Relaxed structures: TaW3

In TaW3, every Ta atom was replaced by Al, Ti, Nb or Mo. Each began in the structure of TaW3, and the atoms and the lattice relaxed within its symmetry.

AlW3 (P2/m), relaxed in PBE (VASP):
{"group": "P2/m", "cell": {"a": 2.732, "b": 4.444, "c": 5.333, "beta": 101.64}, "sites": [["Al", "1f", 0, 0.5, 0.5], ["W", "1e", 0.5, 0.5, 0], ["W", "2m", 0.2752, 0, 0.2534]]}

TiW3 (P2/m), relaxed in PBE (VASP):
{"group": "P2/m", "cell": {"a": 2.778, "b": 4.483, "c": 5.249, "beta": 100.41}, "sites": [["Ti", "1f", 0, 0.5, 0.5], ["W", "1e", 0.5, 0.5, 0], ["W", "2m", 0.259, 0, 0.2517]]}

MoW3 (P2/m), held on the lattice of TaW3, relaxed in PBE (VASP):
{"group": "P2/m", "cell": {"a": 2.786, "b": 4.54, "c": 5.324, "beta": 100.18}, "sites": [["Mo", "1f", 0, 0.5, 0.5], ["W", "1e", 0.5, 0.5, 0], ["W", "2m", 0.2484, 0, 0.2499]]}
